Magnetic moments of Ni2Sn3O8 (C2)

The starting structure is that of Pb3V2O8 (C2), with V replaced by Ni, and Pb replaced by Sn.

Method
VASP relaxed the atoms and the lattice in PBE+U, with PBE PAW potentials (O, Ni_pv, Sn_d), a 520 eV cutoff, Gaussian smearing of 0.05 eV, U = 6.2 eV on Ni d and 5×5×4 k-points along the computed cell's own vectors. r2SCAN was run once at that geometry, with no U, from the same starting spins. The spins are collinear and spin–orbit coupling is left out, so no moment has an orbital part. An atom's moment is the part within a sphere round it, so the atoms' moments needn't add up to the cell's. In a test, such moments on V to Ni lay typically 0.2 to 0.4 μB from measured ordered moments. In a test, a search of spin orders like the one below ended with antiparallel spins for three in four known antiferromagnets, and with parallel ones for seven in eight ferromagnets.

Computing times, on virtual CPUs of a shared Intel Xeon server
Method | k-points | Work | Runs | Total CPU time
PBE+U (VASP) | 5×5×4 | 1 cell of 13 atoms, relaxed | 7 | 5.2 h
r2SCAN (VASP) | 5×5×4 | 1 cell of 13 atoms, fixed geometry | 1 | 49 min
A total includes any relaxation, mostly from another method's geometry, and further runs for band edges, spin states, other properties or references, whose cells and meshes can differ.

The atoms moved far, or the cell changed much in shape, as it relaxed. So its bonds may not be those of the starting structure. The PBE+U formation energy is against the pure elements, each relaxed by the same method but with no U on Ni. It includes the fitted corrections of Wang et al. (2021) that the Materials Project uses: −0.687 eV for each O and −2.541 eV for each Ni. In a test on known compounds, such values lay typically 0.05 eV per atom from measured enthalpies, and over 0.18 in one case of ten. It doesn't show whether the crystal is stable against other compounds.

Structure
The crystal is monoclinic (C2). Its 13-atom cell in JSON:
{"lattice_angstrom": [[4.4605, -3.1859, 0.7636], [4.4605, 3.1859, 0.7636], [-2.0915, 0.0, 5.3506]], "species": ["O", "O", "O", "O", "O", "O", "O", "O", "Ni", "Ni", "Sn", "Sn", "Sn"], "fractional": [[0.1397, 0.2682, 0.8773], [0.7318, 0.8603, 0.1227], [0.289, 0.3132, 0.3911], [0.6868, 0.711, 0.6089], [0.2158, 0.8217, 0.2774], [0.6304, 0.2036, 0.7971], [0.7964, 0.3696, 0.2029], [0.1783, 0.7842, 0.7226], [0.4659, 0.2746, 0.1109], [0.7254, 0.5341, 0.8891], [0.9736, 0.6402, 0.4025], [0.3598, 0.0264, 0.5975], [0.9837, 0.0163, 0.0]]}

Spin moments in μB, in the same order of atoms:
PBE+U: 0.00 0.00 0.02 −0.02 0.01 0.01 −0.01 −0.01 1.77 −1.77 0.00 0.00 0.00
r2SCAN: 0.00 0.00 0.03 −0.03 0.01 0.01 −0.01 −0.01 1.64 −1.64 0.00 0.00 0.00

Results
Net spin moment of the 13-atom cell: PBE+U gives 0.00 μB, r2SCAN gives 0.00 μB
Formation energy: PBE+U gives −1.644 eV/atom
Volume: PBE+U gives 12.48 Å³ per atom

In PBE+U the state given has antiparallel spins that cancel, and a gap at the computed k-points. Its spins started with sizes of 3 μB on Ni. The crystal was first relaxed from a start with parallel spins, and two other patterns of signs were then tried at that geometry. The lower lay 8 meV per atom of Ni below the first state, so it was relaxed in its turn and is the one given. The first had parallel spins, with a net moment of 4.00 μB for this cell. So small a difference leaves the true order open. The relaxation kept the symmetry of the atoms and their starting spins. Any distortions of under 0.02 Å were then averaged out.